HfSnS4 (Cm)

This crystal was built from HfTiO4 (Cm; itself made from TiO2 by substitution) by replacing Ti by Sn, then replacing O by S.

r2SCAN: meta-GGA DFT (our DFT code), gave the structure
HSE06@PBE: hybrid DFT (GPAW), at the r2SCAN geometry
PBEsol: plane-wave DFT (our DFT code), relaxed for itself

Computing times, on virtual CPUs of a shared Intel Xeon (Granite Rapids) server
Method | k-points | One run
r2SCAN (our DFT code) | 6×6×4 | 2.7 min on 6 CPUs
r2SCAN (VASP) | 6×6×4 | not given
PBEsol (our DFT code) | 6×6×4 | 3.1 min on 2 CPUs
r2SCAN (our DFT code, second run) | 6×6×4 | 6.9 min on 1 CPU
HSE06@PBE (GPAW) | 4×4×2 | not given
One run is the wall time to compute the 12-atom cell from scratch, at fixed geometry with those k-points, plus any analysis of its bands, orbitals and charges, which differs between methods.

The formation energy's elemental references include the S8 molecule.

The crystal is monoclinic (Cm). Its primitive cell in fractional coordinates:
a, b, c = 8.139, 8.139, 8.28 Å; α, β, γ = 105.22°, 105.22°, 36.04°
S 0.0673 0.0673 0.3894
S 0.64 0.64 0.7159
S 0.0943 0.0943 0.9901
S 0.9456 0.9456 0.6251
S 0.7357 0.7357 0.3529
S 0.8791 0.8791 0.9978
S 0.2729 0.2729 0.6647
S 0.3564 0.3564 0.2659
Sn 0.1956 0.1956 0.2626
Sn 0.8951 0.8951 0.3071
Hf 0.8003 0.8003 0.716
Hf 0.1178 0.1178 0.7126

Hf has 6 S at 2.32 to 2.89 Å.

Band gap (eV): r2SCAN gives 0.53, HSE06@PBE gives 0.91, PBEsol gives 0.38
Formation energy (eV/atom): r2SCAN gives −0.952, PBEsol gives −0.814
Volume per atom (Å³): r2SCAN gives 25.84, PBEsol gives 25.24
Harmonic-mean electron mass (m_e): r2SCAN gives 0.430, PBEsol gives 0.470
Harmonic-mean hole mass (m_e): r2SCAN gives 1.39

In r2SCAN the gap is indirect; the valence edge is mainly S p; the conduction edge is mainly S p and Sn s.

At 0 K, the machine-learned potential MACE-MPA-0 finds almost no stiffness against one strain.